Relaxed structures: BaCa2F6

The Ca and Ba atoms of BaCa2F6 were arranged in different patterns on the sites that they share. All patterns used one cell of 18 atoms with 6 of these sites, and the atoms and the lattice relaxed.

BaCa2F6 (P-3m1), P-3m1 order with 33% unlike pairs, relaxed in PBEsol (Quantum ESPRESSO):
{"group": "P-3m1", "cell": {"a": 4.035, "c": 9.787}, "sites": [["Ba", "1b", 0, 0, 0.5], ["Ca", "2d", "1/3", "2/3", 0.152], ["F", "2c", 0, 0, 0.2243], ["F", "2d", "1/3", "2/3", 0.3899], ["F", "2d", "1/3", "2/3", 0.9198]]}

BaCa2F6 (P-3m1), P3m1 order with 33% unlike pairs, relaxed in PBEsol (Quantum ESPRESSO):
{"group": "P-3m1", "cell": {"a": 4.035, "c": 19.573}, "sites": [["Ba", "2d", "1/3", "2/3", 0.8263], ["Ca", "1a", 0, 0, 0], ["Ca", "1b", 0, 0, 0.5], ["Ca", "2d", "1/3", "2/3", 0.3478], ["F", "2c", 0, 0, 0.1186], ["F", "2c", 0, 0, 0.3835], ["F", "2d", "1/3", "2/3", 0.2288], ["F", "2d", "1/3", "2/3", 0.464], ["F", "2d", "1/3", "2/3", 0.6884], ["F", "2d", "1/3", "2/3", 0.9639]]}

BaCa2F6 (P-3m1), P-3m1 order with 17% unlike pairs, relaxed in PBEsol (Quantum ESPRESSO):
{"group": "P-3m1", "cell": {"a": 4.036, "c": 19.584}, "sites": [["Ba", "2d", "1/3", "2/3", 0.098], ["Ca", "2c", 0, 0, 0.2717], ["Ca", "2d", "1/3", "2/3", 0.5762], ["F", "2c", 0, 0, 0.1531], ["F", "2c", 0, 0, 0.3879], ["F", "2d", "1/3", "2/3", 0.2354], ["F", "2d", "1/3", "2/3", 0.4596], ["F", "2d", "1/3", "2/3", 0.6926], ["F", "2d", "1/3", "2/3", 0.9566]]}

BaCa2F6 (P-3m1), P3m1 order with 17% unlike pairs, relaxed in PBEsol (Quantum ESPRESSO):
{"group": "P-3m1", "cell": {"a": 4.036, "c": 19.584}, "sites": [["Ba", "2d", "1/3", "2/3", 0.598], ["Ca", "2c", 0, 0, 0.2283], ["Ca", "2d", "1/3", "2/3", 0.0762], ["F", "2c", 0, 0, 0.1121], ["F", "2c", 0, 0, 0.3469], ["F", "2d", "1/3", "2/3", 0.1926], ["F", "2d", "1/3", "2/3", 0.4566], ["F", "2d", "1/3", "2/3", 0.7354], ["F", "2d", "1/3", "2/3", 0.9596]]}
